Relaxed structures: KTlCl2

Films of KTlCl2 with (110) faces were cut to different thicknesses. Each has the bulk's composition, and bare surfaces. The in-plane lattice was held at the bulk's, and all atoms relaxed.

KTlCl2 (Fm-3m), relaxed in PBEsol (GPAW):
{"group": "Fm-3m", "cell": {"a": 7.505}, "sites": [["Cl", "8c", 0.25, 0.25, 0.25], ["K", "4a", 0, 0, 0], ["Tl", "4b", 0, 0, 0.5]]}

KTlCl2 (Fm-3m), relaxed in r2SCAN (VASP):
{"group": "Fm-3m", "cell": {"a": 7.619}, "sites": [["Cl", "8c", 0.25, 0.25, 0.25], ["K", "4a", 0, 0, 0], ["Tl", "4b", 0, 0, 0.5]]}

The (110) surface of KTlCl2 (Fm-3m), 5.3 Å film, relaxed in HSE06 (VASP):
8
Lattice="5.4504 0 0 0 7.7081 0 0 0 15.6534" pbc="T T F"
K 2.725 3.854 6.513
Tl 2.725 0 6.619
Cl 0 1.999 6.586
Cl 0 5.709 6.586
Tl 0 3.854 9.034
K 0 0 9.14
Cl 2.725 1.855 9.068
Cl 2.725 5.853 9.068

The (110) surface of KTlCl2 (Fm-3m), 5.3 Å film, relaxed in PBEsol (GPAW):
8
Lattice="5.3067 0 0 0 7.5048 0 0 0 15.6534" pbc="T T F"
K 2.653 3.752 6.507
Cl 0 1.929 6.602
Cl 0 5.575 6.602
Tl 2.653 0 6.659
Tl 0 3.752 8.995
K 0 0 9.147
Cl 2.653 1.823 9.051
Cl 2.653 5.682 9.051

The (110) surface of KTlCl2 (Fm-3m), 5.3 Å film, relaxed in r2SCAN (VASP):
8
Lattice="5.3875 0 0 0 7.6191 0 0 0 15.6534" pbc="T T F"
K 2.694 3.81 6.515
Tl 2.694 0 6.626
Cl 0 1.966 6.587
Cl 0 5.653 6.587
Tl 0 3.81 9.027
K 0 0 9.138
Cl 2.694 1.843 9.067
Cl 2.694 5.776 9.067

The (110) surface of KTlCl2 (Fm-3m), 8.0 Å film, relaxed in HSE06 (VASP):
12
Lattice="5.4504 0 0 0 7.7081 0 0 0 18.3068" pbc="T T F"
Tl 2.725 0 6.494
Cl 0 1.935 6.5
K 2.725 3.854 6.539
Cl 0 5.773 6.5
K 0 0 9.153
Cl 2.725 1.854 9.153
Tl 0 3.854 9.153
Cl 2.725 5.854 9.153
Tl 2.725 0 11.812
Cl 0 1.935 11.807
K 2.725 3.854 11.768
Cl 0 5.773 11.807

The (110) surface of KTlCl2 (Fm-3m), 8.0 Å film, relaxed in PBEsol (GPAW):
12
Lattice="5.3067 0 0 0 7.5048 0 0 0 18.3068" pbc="T T F"
Tl 2.653 0 6.575
Cl 0 1.878 6.554
K 2.653 3.752 6.57
Cl 0 5.627 6.554
K 0 0 9.153
Cl 2.653 1.81 9.153
Tl 0 3.752 9.153
Cl 2.653 5.695 9.153
Tl 2.653 0 11.732
K 2.653 3.752 11.737
Cl 0 1.878 11.753
Cl 0 5.627 11.753

The (110) surface of KTlCl2 (Fm-3m), 8.0 Å film, relaxed in r2SCAN (VASP):
12
Lattice="5.3875 0 0 0 7.6191 0 0 0 18.3068" pbc="T T F"
Tl 2.694 0 6.523
Cl 0 1.91 6.523
Cl 0 5.709 6.523
K 2.694 3.81 6.559
K 0 0 9.153
Cl 2.694 1.835 9.153
Tl 0 3.81 9.153
Cl 2.694 5.785 9.153
K 2.694 3.81 11.748
Tl 2.694 0 11.784
Cl 0 1.91 11.784
Cl 0 5.709 11.784

The (110) surface of KTlCl2 (Fm-3m), 10.6 Å film, relaxed in HSE06 (VASP):
16
Lattice="5.4504 0 0 0 7.7081 0 0 0 20.9602" pbc="T T F"
K 2.725 3.854 6.396
Tl 2.725 0 6.517
Cl 0 1.956 6.45
Cl 0 5.752 6.45
Tl 0 3.854 8.926
Cl 2.725 1.9 9.031
Cl 2.725 5.808 9.031
K 0 0 9.218
K 2.725 3.854 11.742
Cl 0 1.954 11.93
Cl 0 5.754 11.93
Tl 2.725 0 12.034
Tl 0 3.854 14.444
Cl 2.725 1.898 14.51
Cl 2.725 5.81 14.51
K 0 0 14.565

The (110) surface of KTlCl2 (Fm-3m), 10.6 Å film, relaxed in PBEsol (GPAW):
16
Lattice="5.3067 0 0 0 7.5048 0 0 0 20.9602" pbc="T T F"
Cl 0 1.892 6.543
K 2.653 3.752 6.472
Cl 0 5.613 6.543
Tl 2.653 0 6.617
Tl 0 3.752 8.981
Cl 2.653 1.852 9.071
Cl 2.653 5.653 9.071
K 0 0 9.247
K 2.653 3.752 11.713
Cl 0 1.9 11.889
Cl 0 5.604 11.889
Tl 2.653 0 11.979
Tl 0 3.752 14.343
Cl 2.653 1.861 14.417
Cl 2.653 5.644 14.417
K 0 0 14.488

The (110) surface of KTlCl2 (Fm-3m), 10.6 Å film, relaxed in r2SCAN (VASP):
16
Lattice="5.3875 0 0 0 7.6191 0 0 0 20.9602" pbc="T T F"
Cl 0 1.923 6.5
K 2.694 3.81 6.454
Cl 0 5.696 6.5
Tl 2.694 0 6.554
Tl 0 3.81 8.989
Cl 2.694 1.877 9.066
Cl 2.694 5.742 9.066
K 0 0 9.215
K 2.694 3.81 11.745
Cl 0 1.933 11.894
Cl 0 5.686 11.894
Tl 2.694 0 11.971
Tl 0 3.81 14.407
K 0 0 14.506
Cl 2.694 1.887 14.461
Cl 2.694 5.732 14.461
